Relaxed structures: ScGe2SbTe5

A uniaxial stress strained ScGe2SbTe5 along [1-100]. Positive strain is tensile. Indices refer to the conventional cell of the ordered crystal (P3m1). The atoms and the rest of the lattice relaxed, so that the only stress is the imposed one.

ScGe2SbTe5 (P3m1), -1% uniaxial strain along [1-100], relaxed in rev-vdW-DF2 (VASP):
{"group": "Cm", "cell": {"a": 7.226, "b": 4.224, "c": 17.121, "beta": 90.3}, "sites": [["Ge", "2a", 0.1659, 0.5, 0.1034], ["Ge", "2a", 0.3331, 0, 0.8988], ["Sb", "2a", 0.4991, 0.5, 0.3241], ["Sc", "2a", 0.0001, 0, 0.6821], ["Te", "2a", 0.0005, 0, 0.993], ["Te", "2a", 0.1665, 0.5, 0.4245], ["Te", "2a", 0.1676, 0.5, 0.7865], ["Te", "2a", 0.3334, 0, 0.1967], ["Te", "2a", 0.3337, 0, 0.5908]]}

ScGe2SbTe5 (P3m1), -0.5% uniaxial strain along [1-100], relaxed in rev-vdW-DF2 (VASP):
{"group": "Cm", "cell": {"a": 7.262, "b": 4.218, "c": 17.092, "beta": 90.13}, "sites": [["Ge", "2a", 0.1661, 0.5, 0.1035], ["Ge", "2a", 0.3332, 0, 0.8988], ["Sb", "2a", 0.4996, 0.5, 0.3241], ["Sc", "2a", 0.0002, 0, 0.6821], ["Te", "2a", 0.0002, 0, 0.993], ["Te", "2a", 0.1667, 0.5, 0.4244], ["Te", "2a", 0.1671, 0.5, 0.7865], ["Te", "2a", 0.3332, 0, 0.1967], ["Te", "2a", 0.3337, 0, 0.5909]]}

ScGe2SbTe5 (P3m1), +0.5% uniaxial strain along [1-100], relaxed in rev-vdW-DF2 (VASP):
{"group": "Cm", "cell": {"a": 7.335, "b": 4.209, "c": 17.037, "beta": 90.15}, "sites": [["Ge", "2a", 0.1663, 0.5, 0.8989], ["Ge", "2a", 0.3327, 0, 0.1035], ["Sb", "2a", 0.4994, 0.5, 0.324], ["Sc", "2a", 0.0002, 0, 0.682], ["Te", "2a", 0.0004, 0, 0.993], ["Te", "2a", 0.1667, 0.5, 0.1967], ["Te", "2a", 0.167, 0.5, 0.5911], ["Te", "2a", 0.3332, 0, 0.4242], ["Te", "2a", 0.334, 0, 0.7864]]}

ScGe2SbTe5 (P3m1), +1% uniaxial strain along [1-100], relaxed in rev-vdW-DF2 (VASP):
{"group": "Cm", "cell": {"a": 7.372, "b": 4.203, "c": 17.015, "beta": 90.29}, "sites": [["Ge", "2a", 0.1655, 0.5, 0.899], ["Ge", "2a", 0.3312, 0, 0.1035], ["Sb", "2a", 0.4982, 0.5, 0.3241], ["Sc", "2a", 0.0009, 0, 0.682], ["Te", "2a", 0.0011, 0, 0.993], ["Te", "2a", 0.1668, 0.5, 0.1967], ["Te", "2a", 0.168, 0.5, 0.5911], ["Te", "2a", 0.3328, 0, 0.4243], ["Te", "2a", 0.3355, 0, 0.7864]]}

ScGe2SbTe5 (P3m1), +1% uniaxial strain along [1-100], other dimensions held, relaxed in rev-vdW-DF2 (VASP):
{"group": "Cm", "cell": {"a": 7.372, "b": 4.214, "c": 17.068, "beta": 90.0}, "sites": [["Ge", "2a", 0.1669, 0.5, 0.8991], ["Ge", "2a", 0.332, 0, 0.1034], ["Sb", "2a", 0.4974, 0.5, 0.3236], ["Sc", "2a", 0.0014, 0, 0.6823], ["Te", "2a", 0.0009, 0, 0.993], ["Te", "2a", 0.1661, 0.5, 0.1966], ["Te", "2a", 0.1689, 0.5, 0.5919], ["Te", "2a", 0.3309, 0, 0.4235], ["Te", "2a", 0.3356, 0, 0.7867]]}
